Relaxed structures: FeB4

Films of FeB4 with (010) faces were cut to different thicknesses. Each has the bulk's composition, and bare surfaces. The in-plane lattice was held at the bulk's, and all atoms relaxed.

The (010) surface of FeB4 (Pnnm), 5.3 Å film, relaxed in PBEsol (VASP):
10
Lattice="2.9892 0 0 0 4.4709 0 0 0 17.6084" pbc="T T F"
B 0 1.261 6.485
B 0 2.844 6.831
Fe 1.495 0.04 7.457
B 0 1.499 8.208
B 0 3.298 8.444
B 1.495 1.063 9.165
B 1.495 3.734 9.4
Fe 0 2.275 10.152
B 1.495 0.609 10.778
B 1.495 3.496 11.123
